Relaxed structures: LaYTa2O8

Biaxial strain was applied to LaYTa2O8 in the (001) plane. Positive strain is tensile. Indices refer to the conventional cell of the ordered crystal (C2). The atoms and the rest of the lattice relaxed, so that the only stress is the imposed one.

LaYTa2O8 (C2), -1% biaxial strain in the (001) plane, relaxed in r2SCAN (VASP):
{"group": "C2", "cell": {"a": 7.048, "b": 11.103, "c": 5.112, "beta": 129.24}, "sites": [["La", "2b", 0, 0.6331, 0.5], ["O", "4c", 0.1406, 0.2101, 0.3949], ["O", "4c", 0.1642, 0.7942, 0.9271], ["O", "4c", 0.2324, 0.966, 0.46], ["O", "4c", 0.2378, 0.0296, 0.9523], ["Ta", "2a", 0, 0.9023, 0], ["Ta", "2b", 0, 0.0974, 0.5], ["Y", "2a", 0, 0.3673, 0]]}

LaYTa2O8 (C2), -1% biaxial strain in the (001) plane, relaxed in PBEsol (VASP):
{"group": "C2", "cell": {"a": 6.982, "b": 11.014, "c": 5.087, "beta": 128.98}, "sites": [["La", "2b", 0, 0.6337, 0.5], ["O", "4c", 0.1402, 0.2112, 0.3934], ["O", "4c", 0.1642, 0.793, 0.9266], ["O", "4c", 0.2326, 0.9668, 0.4639], ["O", "4c", 0.2377, 0.0289, 0.9563], ["Ta", "2a", 0, 0.9038, 0], ["Ta", "2b", 0, 0.096, 0.5], ["Y", "2a", 0, 0.3667, 0]]}

LaYTa2O8 (C2), +1% biaxial strain in the (001) plane, relaxed in r2SCAN (VASP):
{"group": "C2", "cell": {"a": 7.19, "b": 11.328, "c": 5.124, "beta": 130.61}, "sites": [["La", "2b", 0, 0.6322, 0.5], ["O", "4c", 0.1423, 0.2081, 0.3972], ["O", "4c", 0.164, 0.7967, 0.9252], ["O", "4c", 0.2364, 0.9659, 0.4577], ["O", "4c", 0.2398, 0.0293, 0.9487], ["Ta", "2a", 0, 0.8991, 0], ["Ta", "2b", 0, 0.1005, 0.5], ["Y", "2a", 0, 0.3683, 0]]}

LaYTa2O8 (C2), +1% biaxial strain in the (001) plane, relaxed in PBEsol (VASP):
{"group": "C2", "cell": {"a": 7.123, "b": 11.237, "c": 5.09, "beta": 130.27}, "sites": [["La", "2b", 0, 0.6332, 0.5], ["O", "4c", 0.1418, 0.2087, 0.3959], ["O", "4c", 0.1641, 0.7959, 0.9252], ["O", "4c", 0.2355, 0.9671, 0.4635], ["O", "4c", 0.2388, 0.0284, 0.9549], ["Ta", "2a", 0, 0.9014, 0], ["Ta", "2b", 0, 0.0983, 0.5], ["Y", "2a", 0, 0.3671, 0]]}

LaYTa2O8 (C2), +2% biaxial strain in the (001) plane, relaxed in r2SCAN (VASP):
{"group": "C2", "cell": {"a": 7.262, "b": 11.44, "c": 5.14, "beta": 131.4}, "sites": [["La", "2b", 0, 0.6313, 0.5], ["O", "4c", 0.1435, 0.2076, 0.3982], ["O", "4c", 0.1641, 0.7973, 0.9238], ["O", "4c", 0.2395, 0.9654, 0.4541], ["O", "4c", 0.2419, 0.0295, 0.9442], ["Ta", "2a", 0, 0.8965, 0], ["Ta", "2b", 0, 0.1033, 0.5], ["Y", "2a", 0, 0.3693, 0]]}

LaYTa2O8 (C2), +2% biaxial strain in the (001) plane, relaxed in PBEsol (VASP):
{"group": "C2", "cell": {"a": 7.194, "b": 11.348, "c": 5.096, "beta": 130.95}, "sites": [["La", "2b", 0, 0.6327, 0.5], ["O", "4c", 0.1427, 0.2077, 0.3972], ["O", "4c", 0.164, 0.797, 0.9243], ["O", "4c", 0.2376, 0.9669, 0.4622], ["O", "4c", 0.2398, 0.0283, 0.9529], ["Ta", "2a", 0, 0.8998, 0], ["Ta", "2b", 0, 0.0999, 0.5], ["Y", "2a", 0, 0.3676, 0]]}

LaYTa2O8 (C2), +2% biaxial strain in the (001) plane, other dimensions held, relaxed in r2SCAN (VASP):
{"group": "C2", "cell": {"a": 7.261, "b": 11.44, "c": 5.156, "beta": 130.4}, "sites": [["La", "2b", 0, 0.6317, 0.5], ["O", "4c", 0.1411, 0.2066, 0.3954], ["O", "4c", 0.1624, 0.7982, 0.9224], ["O", "4c", 0.2364, 0.965, 0.4528], ["O", "4c", 0.2402, 0.0305, 0.9443], ["Ta", "2a", 0, 0.8987, 0], ["Ta", "2b", 0, 0.1009, 0.5], ["Y", "2a", 0, 0.3683, 0]]}

LaYTa2O8 (C2), +2% biaxial strain in the (001) plane, other dimensions held, relaxed in PBEsol (VASP):
{"group": "C2", "cell": {"a": 7.194, "b": 11.348, "c": 5.129, "beta": 130.19}, "sites": [["La", "2b", 0, 0.6328, 0.5], ["O", "4c", 0.1408, 0.2069, 0.3946], ["O", "4c", 0.1625, 0.7977, 0.9228], ["O", "4c", 0.2352, 0.9664, 0.4599], ["O", "4c", 0.2389, 0.0294, 0.9518], ["Ta", "2a", 0, 0.9014, 0], ["Ta", "2b", 0, 0.0982, 0.5], ["Y", "2a", 0, 0.3669, 0]]}
